Relaxed structures: FeNiBP

In FeNiBP at 6 GPa, every P atom was replaced by As or Sb. Each began in the structure of FeNiBP, and the atoms and the lattice relaxed at 6 GPa within its symmetry.

FeNiBAs (Pm), at 6 GPa, spin-polarized, relaxed in PBEsol (VASP):
{"group": "Pm", "cell": {"a": 5.342, "b": 2.912, "c": 5.753, "beta": 108.31}, "sites": [["As", "1a", 0.4006, 0, 0.3206], ["As", "1a", 0.8834, 0, 0.2353], ["B", "1b", 0.0514, 0.5, 0.8151], ["B", "1b", 0.484, 0.5, 0.6685], ["Fe", "1a", 0.1881, 0, 0.6394], ["Fe", "1b", 0.7556, 0.5, 0.4807], ["Ni", "1a", 0.787, 0, 0.8341], ["Ni", "1b", 0.4499, 0.5, 0.0063]]}
